Computed properties of ZrHf3TaCo (Imm2)

This crystal was modelled from ZrTi4Co (P4/mmm) by replacing Ti by Hf, then replacing 25% of the Hf by Ta in an ordered pattern.

How was it computed?
The DFT code relaxed the cell in PBEsol, with the DFT code's soft PAW datasets, plane waves to 420 eV, Gaussian smearing of 0.1 eV. That geometry also served for the hybrid HSE06. A copy was also relaxed with the machine-learned potential SevenNet-0.

Computing times, on virtual CPUs of a shared Intel Xeon server
Method | k-points | One run
PBEsol | 7×7×7 | 6.1 min on 8 CPUs
r2SCAN | 7×7×7 | 2.3 min on 12 CPUs
HSE06 | 7×7×7 | 22 min on 16 CPUs
SevenNet-0 | n/a | under 1 s on 1 CPU
One run is the wall time to compute the 12-atom cell from scratch, at fixed geometry with those k-points, plus any analysis of its bands, orbitals and charges, which differs between methods.

HSE06 tends to make a metal's bands too wide and its moments too large, so a GGA is often nearer to measurement. The spins were started parallel, and another order may lie lower.

Where are the atoms?
data_ZrHf3TaCo
_symmetry_space_group_name_H-M 'Imm2'
_symmetry_Int_Tables_number 44
_cell_length_a 4.41
_cell_length_b 4.411
_cell_length_c 23.184
_cell_angle_alpha 90
_cell_angle_beta 90
_cell_angle_gamma 90
loop_
_atom_site_label
_atom_site_fract_x
_atom_site_fract_y
_atom_site_fract_z
Ta1 0 0 0.8161
Hf1 0 0 0.3143
Hf2 0 0 0.6837
Hf3 0 0 0.1824
Hf4 0 0.5 0.4029
Hf5 0.5 0 0.4031
Ta2 0 0.5 0.0962
Hf6 0.5 0 0.0946
Co1 0 0.5 0.2529
Co2 0.5 0 0.2507
Zr1 0 0 0.002
Zr2 0 0 0.5012

What does the calculation predict?
Method | Formation energy (eV/atom) | Spin moment per atom (μB) | Volume per atom (Å³) | Bulk modulus (GPa)
PBEsol | −0.056 | 0.00 | 18.79 | n/a
HSE06 | n/a | 0.16 | n/a | n/a
SevenNet-0 | −0.085 | n/a | 19.64 | 122

It has no band gap in PBEsol. It has none in HSE06 either.

What is known of its stability?
At 0 K, SevenNet-0 finds no imaginary vibration in a supercell of 48 atoms. Its PBEsol energy of mixing from ZrHf4Co and ZrTa4Co in the P4/mmm structure is +16 meV/atom.